Relaxed structures: Ni2GaSb

Biaxial strain was applied to Ni2GaSb in the (001) plane. Positive strain is tensile. Indices refer to the conventional cell of the ordered crystal (Pmn21). The atoms and the rest of the lattice relaxed, so that the only stress is the imposed one.

Ni2GaSb (Pmn21), relaxed in PBEsol (GPAW):
{"group": "Pmn2_1", "cell": {"a": 3.669, "b": 5.503, "c": 5.839}, "sites": [["Ga", "2a", 0, 0.9459, 0.3975], ["Ni", "2a", 0, 0.25, 0.6891], ["Ni", "2a", 0, 0.7726, 0.8187], ["Sb", "2a", 0, 0.4322, 0.0947]]}

Ni2GaSb (Pmn21), +1.2% biaxial strain in the (001) plane, relaxed in PBEsol (GPAW):
{"group": "Pmn2_1", "cell": {"a": 3.712, "b": 5.569, "c": 5.729}, "sites": [["Ga", "2a", 0, 0.9441, 0.3933], ["Ni", "2a", 0, 0.2502, 0.6864], ["Ni", "2a", 0, 0.7748, 0.8218], ["Sb", "2a", 0, 0.4311, 0.0985]]}

Ni2GaSb (Pmn21), +2.4% biaxial strain in the (001) plane, relaxed in PBEsol (GPAW):
{"group": "Pmn2_1", "cell": {"a": 3.756, "b": 5.635, "c": 5.599}, "sites": [["Ga", "2a", 0, 0.9417, 0.3882], ["Ni", "2a", 0, 0.25, 0.6834], ["Ni", "2a", 0, 0.7781, 0.825], ["Sb", "2a", 0, 0.4303, 0.1034]]}

Ni2GaSb (Pmn21), +3.6% biaxial strain in the (001) plane, relaxed in PBEsol (GPAW):
{"group": "Pmn2_1", "cell": {"a": 3.8, "b": 5.701, "c": 5.443}, "sites": [["Ga", "2a", 0, 0.9379, 0.3813], ["Ni", "2a", 0, 0.2503, 0.6785], ["Ni", "2a", 0, 0.7833, 0.8303], ["Sb", "2a", 0, 0.4281, 0.1098]]}

Ni2GaSb (Pmn21), +3.6% biaxial strain in the (001) plane, other dimensions held, relaxed in PBEsol (GPAW):
{"group": "Pmn2_1", "cell": {"a": 3.8, "b": 5.701, "c": 5.839}, "sites": [["Ga", "2a", 0, 0.9492, 0.3938], ["Ni", "2a", 0, 0.2475, 0.6908], ["Ni", "2a", 0, 0.7719, 0.8178], ["Sb", "2a", 0, 0.4353, 0.0975]]}
